Relaxed structures: Rb2HfF6

Films of Rb2HfF6 with (11-20) faces were cut to different thicknesses. Each has the bulk's composition, and bare surfaces. The in-plane lattice was held at the bulk's, and all atoms relaxed.

Rb2HfF6 (P-3m1), relaxed in r2SCAN (VASP):
{"group": "P-3m1", "cell": {"a": 6.084, "c": 4.756}, "sites": [["F", "6i", 0.1582, 0.3163, 0.23], ["Hf", "1a", 0, 0, 0], ["Rb", "2d", "1/3", "2/3", 0.6969]]}

Rb2HfF6 (P-3m1), relaxed in PBEsol (Quantum ESPRESSO):
{"group": "P-3m1", "cell": {"a": 6.1, "c": 4.794}, "sites": [["F", "6i", 0.1581, 0.3162, 0.2292], ["Hf", "1a", 0, 0, 0], ["Rb", "2d", "1/3", "2/3", 0.692]]}

The (11-20) surface of Rb2HfF6 (P-3m1), 6.1 Å film, relaxed in r2SCAN (VASP):
18
Lattice="4.7591 0 0 0 10.5351 0 0 0 18.924" pbc="T T F"
F 1.152 4.346 6.754
F 3.607 6.189 6.754
Rb 1.457 1.923 8.024
Hf 0 5.268 8.024
Rb 3.302 8.613 8.024
F 3.728 3.552 8.17
F 1.031 6.983 8.17
F 3.675 0.747 9.332
F 1.084 9.788 9.332
F 1.084 4.52 9.592
F 3.675 6.015 9.592
F 1.031 1.715 10.754
F 3.728 8.82 10.754
Hf 0 0 10.9
Rb 3.302 3.345 10.9
Rb 1.457 7.19 10.9
F 3.607 0.921 12.17
F 1.152 9.614 12.17

The (11-20) surface of Rb2HfF6 (P-3m1), 6.1 Å film, relaxed in PBEsol (Quantum ESPRESSO):
18
Lattice="4.7938 0 0 0 10.5659 0 0 0 18.924" pbc="T T F"
F 1.148 4.35 6.792
F 3.646 6.216 6.792
Rb 1.488 1.951 8.026
Rb 3.306 8.615 8.026
Hf 0 5.283 8.069
F 3.759 3.563 8.21
F 1.035 7.003 8.21
F 3.701 0.738 9.286
F 1.093 9.828 9.286
F 1.093 4.545 9.638
F 3.701 6.02 9.638
F 1.035 1.72 10.714
F 3.759 8.846 10.714
Hf 0 0 10.855
Rb 3.306 3.332 10.898
Rb 1.488 7.234 10.898
F 3.646 0.933 12.132
F 1.148 9.633 12.132

The (11-20) surface of Rb2HfF6 (P-3m1), 9.1 Å film, relaxed in r2SCAN (VASP):
27
Lattice="4.7591 0 0 0 10.5351 0 0 0 21.9635" pbc="T T F"
F 1.14 4.317 6.58
F 3.62 6.218 6.58
Hf 0 5.268 7.842
Rb 1.489 2.019 8.112
F 3.739 3.549 8.055
F 1.02 6.986 8.055
Rb 3.27 8.516 8.112
F 1.102 4.498 9.379
F 3.657 6.037 9.379
F 3.667 0.798 9.512
F 1.092 9.737 9.512
Hf 0 0 10.982
F 1.085 1.672 10.982
Rb 3.397 3.671 10.982
Rb 1.362 6.864 10.982
F 3.674 8.863 10.982
F 3.667 0.798 12.451
F 1.092 9.737 12.451
F 1.102 4.498 12.584
F 3.657 6.037 12.584
Rb 1.489 2.019 13.851
F 3.739 3.549 13.908
F 1.02 6.986 13.908
Rb 3.27 8.516 13.851
Hf 0 5.268 14.121
F 1.14 4.317 15.384
F 3.62 6.218 15.384

The (11-20) surface of Rb2HfF6 (P-3m1), 9.1 Å film, relaxed in PBEsol (Quantum ESPRESSO):
27
Lattice="4.7938 0 0 0 10.5659 0 0 0 21.9635" pbc="T T F"
F 1.132 4.312 6.591
F 3.662 6.254 6.591
Hf 0 5.283 7.854
Rb 1.522 2.059 8.147
F 3.768 3.564 8.083
F 1.026 7.002 8.083
Rb 3.272 8.507 8.147
F 1.11 4.518 9.394
F 3.684 6.048 9.394
F 3.694 0.795 9.509
F 1.1 9.771 9.509
Hf 0 0 10.982
F 1.079 1.685 10.982
Rb 3.435 3.704 10.982
Rb 1.359 6.862 10.982
F 3.715 8.881 10.982
F 3.694 0.795 12.454
F 1.1 9.771 12.454
F 1.11 4.518 12.569
F 3.684 6.048 12.569
Rb 1.522 2.059 13.817
Rb 3.272 8.507 13.817
F 3.768 3.564 13.881
F 1.026 7.002 13.881
Hf 0 5.283 14.11
F 1.132 4.312 15.372
F 3.662 6.254 15.372

The (11-20) surface of Rb2HfF6 (P-3m1), 12.2 Å film, relaxed in r2SCAN (VASP):
36
Lattice="4.7591 0 0 0 10.5351 0 0 0 25.0031" pbc="T T F"
F 1.139 4.339 6.644
F 3.62 6.196 6.644
Hf 0 5.268 7.925
Rb 1.489 2.008 8.052
F 3.737 3.551 8.122
F 1.022 6.984 8.122
Rb 3.27 8.527 8.052
F 3.67 0.778 9.368
F 1.089 9.758 9.368
F 1.102 4.499 9.461
F 3.657 6.036 9.461
Hf 0 0 10.857
F 1.082 1.675 10.878
F 3.678 8.86 10.878
Rb 3.348 3.592 11.018
Rb 1.411 6.943 11.018
F 3.652 0.84 12.28
F 1.107 9.695 12.28
F 1.107 4.427 12.723
F 3.652 6.108 12.723
Rb 1.411 1.676 13.985
Rb 3.348 8.859 13.985
F 3.678 3.593 14.126
Hf 0 5.268 14.146
F 1.082 6.942 14.126
F 3.657 0.769 15.542
F 1.102 9.766 15.542
F 1.089 4.49 15.635
F 3.67 6.045 15.635
F 1.022 1.717 16.881
F 3.737 8.818 16.881
Rb 3.27 3.26 16.951
Rb 1.489 7.275 16.951
Hf 0 0 17.078
F 3.62 0.929 18.359
F 1.139 9.606 18.359

The (11-20) surface of Rb2HfF6 (P-3m1), 12.2 Å film, relaxed in PBEsol (Quantum ESPRESSO):
36
Lattice="4.7938 0 0 0 10.5659 0 0 0 25.0031" pbc="T T F"
F 1.132 4.34 6.676
F 3.661 6.226 6.676
Hf 0 5.283 7.963
Rb 1.526 2.049 8.085
Rb 3.268 8.517 8.085
F 3.769 3.564 8.171
F 1.025 7.002 8.171
F 3.697 0.768 9.341
F 1.097 9.798 9.341
F 1.112 4.521 9.499
F 3.682 6.045 9.499
Hf 0 0 10.833
F 1.081 1.682 10.866
F 3.713 8.884 10.866
Rb 3.366 3.617 11.042
Rb 1.428 6.949 11.042
F 3.682 0.844 12.26
F 1.112 9.722 12.26
F 1.112 4.439 12.743
F 3.682 6.127 12.743
Rb 1.428 1.666 13.961
Rb 3.366 8.9 13.961
F 3.713 3.601 14.137
F 1.081 6.965 14.137
Hf 0 5.283 14.171
F 3.682 0.762 15.504
F 1.112 9.804 15.504
F 1.097 4.515 15.662
F 3.697 6.051 15.662
F 1.025 1.719 16.832
F 3.769 8.847 16.832
Rb 3.268 3.234 16.918
Rb 1.526 7.332 16.918
Hf 0 0 17.04
F 3.661 0.943 18.327
F 1.132 9.623 18.327
